Cubic VMnFeMg from first principles

This crystal was modelled from VMnFeAl (F-43m) by replacing Al by Mg, then rearranging the Mg and V atoms into a pattern of space group P-43m.

We optimised the atoms and lattice with plane-wave r2SCAN in our DFT code, keeping the symmetry. For comparison we relaxed it with the machine-learned potential PET-OMat-S.

Computing times, on virtual CPUs of a shared AMD EPYC server
Method | k-points | One run
r2SCAN (our DFT code) | 5×5×5 | 2.6 min on 1 CPU
r2SCAN (VASP) | 5×5×5 | not given
r2SCAN+rVV10 (our DFT code) | 5×5×5 | 64 s on 2 CPUs
PET-OMat-S | n/a | under 1 s on 1 CPU
PBEsol+DMFT (w2dynamics) | 6×6×6 | not given
One run is the wall time to compute the 16-atom cell from scratch, at fixed geometry with those k-points, plus any analysis of its bands, orbitals and charges, which differs between methods. DMFT's k-points and times are for primitive cells, which can have fewer atoms, and one run covers its bands and all the iterations of its loop.

r2SCAN tends to overstate a metal's moments. The formation energy's elemental references include antiferromagnetic fcc Mn. The spins were started parallel, and another order may lie lower.

The crystal is cubic (P-43m). Its primitive cell in POSCAR format:
VMnFeMg
1.0
0 0 6.2097
0 -6.2097 0
6.2097 0 0
Mg V Mn Fe
4 4 4 4
Direct
0.5 0.5 0.5
0.5 0 0
0 0.5 0
0.5 0.5 0
0 0 0.5
0 0 0
0 0.5 0.5
0.5 0 0.5
0.7667 0.2333 0.7333
0.7667 0.7667 0.2667
0.2333 0.2333 0.2667
0.2333 0.7667 0.7333
0.2266 0.7734 0.2734
0.2266 0.2266 0.7266
0.7734 0.7734 0.7266
0.7734 0.2266 0.2734

At 0 K, PBEsol in our DFT code finds no imaginary vibration at the zone centre. In r2SCAN it is unstable against its elements.

Property | Method and value
Formation energy (eV/atom) | PET-OMat-S gives 0.063
Volume per atom (Å³) | PET-OMat-S gives 13.71
Bulk modulus (GPa) | PET-OMat-S gives 65

r2SCAN-L in the program VASP has no result, as it failed a test of convergence. The hybrid HSE06 in our DFT code has no result, as its electronic state failed the program's own checks. Dynamical mean-field theory (PBEsol+DMFT in w2dynamics; U = 6.6 eV and J = 0.82 eV on Fe d; U = 6 eV and J = 0.76 eV on Mn d; U = 4.9 eV and J = 0.64 eV on V d) describes the paramagnet at 600 K. Such results depend on U and J. The paramagnet is a metal whose carriers scatter strongly off the large moments of Mn, so no mass enhancement is given. It has unscreened d moments of up to 2.8 μB.